TiNiAgAl (F-43m)

TiNiAgAl was modelled from TiCoAgAl (I-4m2; itself made from TiAl3 by substitution) by replacing Co by Ni.

Structure relaxed by r2SCAN in our DFT code. Relaxed separately: the hybrid HSE06 (our DFT code) and PBEsol (our DFT code).

Computing times, on virtual CPUs of a shared AMD EPYC server
Method | k-points | One run
r2SCAN (our DFT code) | 10×10×10 | 26 s on 1 CPU
r2SCAN (GPAW) | 10×10×10 | not given
PBEsol (our DFT code) | 10×10×10 | 21 s on 1 CPU
r2SCAN-L (VASP) | 10×10×10 | not given
r2SCAN+rVV10 (our DFT code) | 10×10×10 | 14 s on 1 CPU
HSE06 (our DFT code) | 8×8×8 | 55 s on 2 CPUs
HSE12s (our DFT code) | 8×8×8 | 55 s on 2 CPUs
RPA@r2SCAN (VASP) | n/a | not given
One run is the wall time to compute the 4-atom cell from scratch, at fixed geometry with those k-points, plus any analysis of its bands, orbitals and charges, which differs between methods. The RPA's time for a cell covers about twenty starts of its program, on the primitive cell and several k-meshes, which count as one run.

The cell's proportions changed by 35% as it relaxed. A machine-learned potential finds that this structure, once disturbed, distorts and gains at least 24 meV per atom. The properties listed below are for a state with no moment on Ni. HSE06 tends to make a metal's bands too wide and its moments too large, so a GGA is often nearer to measurement. The density of states is a broadened average over interpolated bands, and can be 20% or more from the value at the Fermi level itself.

Cubic, F-43m (No. 216), with a = 6.120 Å
Al 4c (1/4, 1/4, 1/4)
Ti 4a (0, 0, 0)
Ni 4d (1/4, 1/4, 3/4)
Ag 4b (0, 0, 1/2)

Property | Method and value
Formation energy (eV/atom) | r2SCAN gives −0.171, HSE06 gives −0.151, PBEsol gives −0.221
Volume per atom (Å³) | r2SCAN gives 14.33, HSE06 gives 14.35, PBEsol gives 14.09
Bulk modulus (GPa) | HSE06 gives 137, PBEsol gives 145
Density of states at E_F (states/eV per atom) | r2SCAN gives 0.53, HSE06 gives 0.37, PBEsol gives 0.55
Shear modulus (GPa) | HSE06 gives 34, PBEsol gives 38
Highest phonon at Γ (cm⁻¹) | HSE06 gives 334, PBEsol gives 336

It has no band gap in r2SCAN, and the states at the Fermi level are mainly Ti d and Ni d. It has none in HSE06 or HSE12s either. The force field EAM disagrees on the volume per atom, giving 15.97 Å³.

At 0 K, PBEsol finds no imaginary vibration at the zone centre, though the machine-learned potential PET-OMat-S finds it unstable, with imaginary vibration in a supercell of 32 atoms (down to 48i cm⁻¹). The RPA's numerical error is about 5 meV per atom in a crystal with a clear gap and 15 in one without, or at times three times that, so it doesn't resolve smaller differences. Its formation energies count from magnetic elements whose own energies can be 0.1 to 0.2 eV per atom off. In RPA@r2SCAN (VASP), at the r2SCAN geometry, this crystal's formation energy from the elements is −0.147 eV/atom.